Computed properties of BaMgAg2 (R-3m)

This crystal was derived from BaMgAu2 (R-3m) by replacing Au by Ag.

How was it computed?
We optimised the atoms and lattice with plane-wave r2SCAN in our DFT code, keeping the symmetry. For comparison we relaxed it with the hybrid HSE06 (our DFT code).

Computing times, on virtual CPUs of a shared Intel Xeon server
Method | k-points | One run
r2SCAN (our DFT code) | 10×10×10 | 1.7 min on 1 CPU
r2SCAN+SOC (our DFT code) | 10×10×10 | 1.9 min on 2 CPUs
HSE12s (our DFT code) | 8×8×8 | 63 s on 6 CPUs
HSE06 (our DFT code) | 8×8×8 | 68 s on 6 CPUs
One run is the wall time to compute the 4-atom cell from scratch, at fixed geometry with those k-points, plus any analysis of its bands, orbitals and charges, which differs between methods.

The plasma energy is the unscreened one, from the bands' slopes on the Fermi surface, which was sampled on a fine grid of its own, and not on the k-mesh. It is not the plasmon's energy, which is shifted by transitions between bands. Among metals that have been measured, Drude fits to optical data mostly come within 10% of such values for simple and noble metals. They are up to about 40% lower for transition metals and their compounds, and lower still for strongly correlated ones. The mean over directions is a root mean square, and can be far from the value in any one direction: here the values in the basal plane and along c differ by a factor of up to 1.6. The resistivity is only the part that phonons cause in a perfect, ordered crystal, by the Boltzmann equation with harmonic phonons and no thermal expansion. In tests, half of 74 compounds measured 1.1 to 2 times r2SCAN's value, or 1.2 to 2.1 times PBEsol's, in part from their defects. A quarter measured more, carbides often several times as much, and a few about a third less than was computed. The mean over directions is the inverse of the mean conductivity, and is near a polycrystal's value. HSE06 tends to make a metal's bands too wide and its moments too large, so a GGA is often nearer to measurement.

Where are the atoms?
The crystal is trigonal (R-3m). Its primitive cell in extended XYZ format, in Å:
4
Lattice="-4.8278 0 0 2.4139 -4.181 0 2.4139 1.3937 5.6764" pbc="T T T"
Mg 2.414 -1.394 2.838
Ba 0 0 0
Ag 0 0 3.338
Ag 0 -2.787 2.338

What does the calculation predict?
Property | Method and value
Formation energy (eV/atom) | r2SCAN gives −0.241, HSE06 gives −0.248
Volume per atom (Å³) | r2SCAN gives 28.64, HSE06 gives 29.39
Resistivity from phonons at 300 K (mean over directions), in μΩ cm | r2SCAN gives 15.8
Drude plasma energy (mean over directions), in eV | r2SCAN gives 4.95

It has no band gap in r2SCAN. It has none in HSE12s or HSE06 either. Local-orbital LDA in the program SIESTA disagrees on the volume per atom, giving 25.96 Å³. LDA in the program VASP disagrees on the volume per atom, giving 26.18 Å³.

What is known of its stability?
At 0 K, r2SCAN finds no imaginary vibration in a supercell of 256 atoms.